Relaxed structures: Zr2Ti2VN5

In Zr2Ti2VN5, one N atom in 20 (next to 3 V and 3 Zr) was replaced by C, O or S. All runs used one cell of 40 atoms, in which the atoms and the lattice relaxed.

C substituting for N (next to 3 V and 3 Zr) in Zr2Ti2VN5 (R3m), 1 in 20, spin-polarized, relaxed in PBEsol:
{"group": "R3m", "cell": {"a": 6.136, "c": 37.371}, "sites": [["C", "3a", 0, 0, 0.294], ["N", "3a", 0, 0, 0.1062], ["N", "3a", 0, 0, 0.5028], ["N", "3a", 0, 0, 0.6995], ["N", "3a", 0, 0, 0.8994], ["N", "9b", 0.0007, 0.5004, 0.1062], ["N", "9b", 0.0014, 0.5007, 0.5029], ["N", "9b", 0.0022, 0.5011, 0.6989], ["N", "9b", 0.1669, 0.3338, 0.6257], ["N", "9b", 0.167, 0.334, 0.232], ["Ti", "3a", 0, 0, 0.2011], ["Ti", "3a", 0, 0, 0.8036], ["Ti", "9b", 0.0007, 0.5003, 0.8037], ["Ti", "9b", 0.1669, 0.3337, 0.5348], ["V", "3a", 0, 0, 0.598], ["V", "9b", 0.1786, 0.3571, 0.9295], ["Zr", "3a", 0, 0, 0.4026], ["Zr", "3a", 0, 0, 0.9947], ["Zr", "9b", 0.1667, 0.3334, 0.3294], ["Zr", "9b", 0.1669, 0.3338, 0.7362]]}

O substituting for N (next to 3 V and 3 Zr) in Zr2Ti2VN5 (R3m), 1 in 20, relaxed in PBEsol:
{"group": "R3m", "cell": {"a": 6.127, "c": 37.425}, "sites": [["N", "3a", 0, 0, 0.1063], ["N", "3a", 0, 0, 0.5028], ["N", "3a", 0, 0, 0.6989], ["N", "3a", 0, 0, 0.8968], ["N", "9b", 0.0053, 0.5027, 0.9003], ["N", "9b", 0.167, 0.3339, 0.6265], ["N", "9b", 0.1672, 0.3345, 0.4395], ["N", "9b", 0.1675, 0.335, 0.8361], ["N", "9b", 0.1676, 0.3351, 0.0324], ["O", "3a", 0, 0, 0.2925], ["Ti", "3a", 0, 0, 0.2033], ["Ti", "3a", 0, 0, 0.8036], ["Ti", "9b", 0.0061, 0.503, 0.2008], ["Ti", "9b", 0.1672, 0.3344, 0.1373], ["V", "3a", 0, 0, 0.5939], ["V", "9b", 0.0382, 0.5191, 0.5958], ["Zr", "3a", 0, 0, 0.4029], ["Zr", "3a", 0, 0, 0.9966], ["Zr", "9b", 0.0004, 0.5002, 0.4023], ["Zr", "9b", 0.1686, 0.3371, 0.3299]]}

S substituting for N (next to 3 V and 3 Zr) in Zr2Ti2VN5 (R3m), 1 in 20, spin-polarized, relaxed in PBEsol:
{"group": "R3m", "cell": {"a": 6.17, "c": 37.803}, "sites": [["N", "3a", 0, 0, 0.0021], ["N", "3a", 0, 0, 0.2016], ["N", "3a", 0, 0, 0.3941], ["N", "3a", 0, 0, 0.6064], ["N", "9b", 0.1668, 0.3337, 0.5338], ["N", "9b", 0.167, 0.3341, 0.9396], ["N", "9b", 0.1676, 0.3352, 0.127], ["N", "9b", 0.1682, 0.3363, 0.3356], ["N", "9b", 0.1688, 0.3375, 0.732], ["S", "3a", 0, 0, 0.7874], ["Ti", "3a", 0, 0, 0.3037], ["Ti", "3a", 0, 0, 0.7024], ["Ti", "9b", 0.0068, 0.5034, 0.6993], ["Ti", "9b", 0.1672, 0.3345, 0.6372], ["V", "3a", 0, 0, 0.0928], ["V", "9b", 0.0591, 0.5295, 0.0958], ["Zr", "3a", 0, 0, 0.4976], ["Zr", "3a", 0, 0, 0.9035], ["Zr", "9b", 0.1667, 0.3335, 0.2366], ["Zr", "9b", 0.1723, 0.3446, 0.8325]]}
